Relaxed structures: ZrWO5

Hydrostatic pressure was applied to ZrWO5. The atoms and the lattice relaxed at each pressure.

ZrWO5 (I4mm), at 1.5 GPa, relaxed in PBEsol (Quantum ESPRESSO):
{"group": "I4mm", "cell": {"a": 5.29, "c": 9.635}, "sites": [["O", "2a", 0, 0, 0.9904], ["O", "8c", 0.24, 0.24, 0.7522], ["W", "2a", 0, 0, 0.8028], ["Zr", "2a", 0, 0, 0.1979]]}

ZrWO5 (I4mm), at 3 GPa, relaxed in PBEsol (Quantum ESPRESSO):
{"group": "I4mm", "cell": {"a": 5.283, "c": 9.549}, "sites": [["O", "2a", 0, 0, 0.9911], ["O", "8c", 0.2399, 0.2399, 0.7519], ["W", "2a", 0, 0, 0.8024], ["Zr", "2a", 0, 0, 0.1991]]}

ZrWO5 (I4mm), at 4.5 GPa, relaxed in PBEsol (Quantum ESPRESSO):
{"group": "I4mm", "cell": {"a": 5.279, "c": 9.456}, "sites": [["O", "2a", 0, 0, 0.9919], ["O", "8c", 0.2398, 0.2398, 0.7514], ["W", "2a", 0, 0, 0.8019], ["Zr", "2a", 0, 0, 0.2007]]}

ZrWO5 (I4mm), at 6 GPa, relaxed in PBEsol (Quantum ESPRESSO):
{"group": "I4mm", "cell": {"a": 5.278, "c": 9.347}, "sites": [["O", "2a", 0, 0, 0.9928], ["O", "8c", 0.2395, 0.2395, 0.7508], ["W", "2a", 0, 0, 0.8012], ["Zr", "2a", 0, 0, 0.2029]]}
